Relaxed structures: MgCdSSe

In MgCdSSe, a fraction x of the Cd atoms was replaced by Zn. Every composition used one cell of 12 atoms with 3 of these sites, and the atoms and the lattice relaxed.

MgCdSSe (P3m1), relaxed in PBEsol (VASP):
{"group": "P3m1", "cell": {"a": 4.162, "c": 6.757}, "sites": [["Cd", "1c", "2/3", "1/3", 0.9859], ["Mg", "1a", 0, 0, 0.5164], ["S", "1c", "2/3", "1/3", 0.6119], ["Se", "1a", 0, 0, 0.1341]]}

MgZnSSe (P3m1), relaxed in PBEsol (VASP):
{"group": "P3m1", "cell": {"a": 4.003, "c": 6.499}, "sites": [["Mg", "1a", 0, 0, 0.486], ["S", "1b", "1/3", "2/3", 0.3695], ["Se", "1a", 0, 0, 0.8845], ["Zn", "1b", "1/3", "2/3", 0.0117]]}
